Relaxed structures: TiPdGe

In TiPdGe, one Ge atom in 9 (next to 3 Pd and 6 Ti) was replaced by Al or Si. All runs used one cell of 27 atoms, in which the atoms and the lattice relaxed.

TiPdGe (P31m), relaxed in PBE (Quantum ESPRESSO):
{"group": "P31m", "cell": {"a": 6.654, "c": 3.726}, "sites": [["Ge", "1a", 0, 0, 0.0005], ["Ge", "2b", "1/3", "2/3", 0.4995], ["Pd", "3c", 0, 0.7403, 0.5006], ["Ti", "3c", 0, 0.412, 0.9996]]}

Al substituting for Ge (next to 3 Pd and 6 Ti) in TiPdGe (P31m), 1 in 9, relaxed in PBE (Quantum ESPRESSO):
{"group": "R3", "cell": {"a": 11.552, "c": 11.147}, "sites": [["Al", "3a", 0, 0, 0.1653], ["Ge", "3a", 0, 0, 0.4993], ["Ge", "3a", 0, 0, 0.8353], ["Ge", "9b", 0.0005, 0.6653, 0.8333], ["Ge", "9b", 0.0014, 0.331, 0.3334], ["Pd", "9b", 0.0837, 0.2428, 0.1645], ["Pd", "9b", 0.0861, 0.5064, 0.4998], ["Pd", "9b", 0.0863, 0.2467, 0.5026], ["Ti", "9b", 0.1943, 0.7268, 0.6647], ["Ti", "9b", 0.1945, 0.7244, 0.001], ["Ti", "9b", 0.1958, 0.137, 0.6674]]}

Si substituting for Ge (next to 3 Pd and 6 Ti) in TiPdGe (P31m), 1 in 9, relaxed in PBE (Quantum ESPRESSO):
{"group": "R3", "cell": {"a": 11.478, "c": 11.21}, "sites": [["Ge", "3a", 0, 0, 0.5013], ["Ge", "3a", 0, 0, 0.8323], ["Ge", "9b", 0.0002, 0.6654, 0.8332], ["Ge", "9b", 0.0018, 0.3347, 0.0001], ["Pd", "9b", 0.0822, 0.2397, 0.166], ["Pd", "9b", 0.086, 0.5063, 0.4995], ["Pd", "9b", 0.0861, 0.2472, 0.5015], ["Si", "3a", 0, 0, 0.1662], ["Ti", "9b", 0.1932, 0.1359, 0.3328], ["Ti", "9b", 0.194, 0.1362, 0], ["Ti", "9b", 0.195, 0.7255, 0.3336]]}
